Computed properties of Cs2NiAsI (Ima2)

Cs2NiAsI was built from Cs2CoAsI (Ima2; itself made from Cs2MnSe2 by substitution) by replacing Co by Ni.

LDA: plane-wave DFT (VASP), gave the structure
r2SCAN+rVV10: meta-GGA DFT (VASP), at the LDA geometry

Computing times, on virtual CPUs of a shared server
Method | k-points | One run
LDA (VASP) | 7×7×7 | 2.4 min on 8 CPUs
r2SCAN+rVV10 (VASP) | 7×7×7 | 12 min on 16 CPUs
One run is the wall time to compute the 10-atom cell from scratch, at fixed geometry with those k-points, plus any analysis of its bands, orbitals and charges, which differs between methods.

A machine-learned potential finds that this structure, once disturbed, distorts and gains at least 167 meV per atom. The density of states is a broadened average over interpolated bands, and can be 20% or more from the value at the Fermi level itself. The properties listed below are for a state with no moment on Ni. The formation energy's elemental references include the I2 molecule.

data_Cs2NiAsI
_symmetry_space_group_name_H-M 'Ima2'
_symmetry_Int_Tables_number 46
_cell_length_a 6.381
_cell_length_b 14.377
_cell_length_c 7.595
_cell_angle_alpha 90
_cell_angle_beta 90
_cell_angle_gamma 90
loop_
_atom_site_label
_atom_site_fract_x
_atom_site_fract_y
_atom_site_fract_z
Ni1 0 0 0.2209
As1 0.25 0.0746 0.0672
I1 0.75 0.0929 0.4436
Cs1 0.25 0.6489 0.4344
Cs2 0.25 0.3412 0.0839

Property | Method and value
Formation energy (eV/atom) | LDA gives −0.620
Volume per atom (Å³) | LDA gives 34.84
Density of states at E_F (states/eV per atom) | LDA gives 0.64, r2SCAN+rVV10 gives 0.45

It has no band gap in LDA, and the states at the Fermi level are mainly Ni d and As p. The machine-learned potential PET-OMat-S has no result, as its cell changes shape by over a third as it relaxes.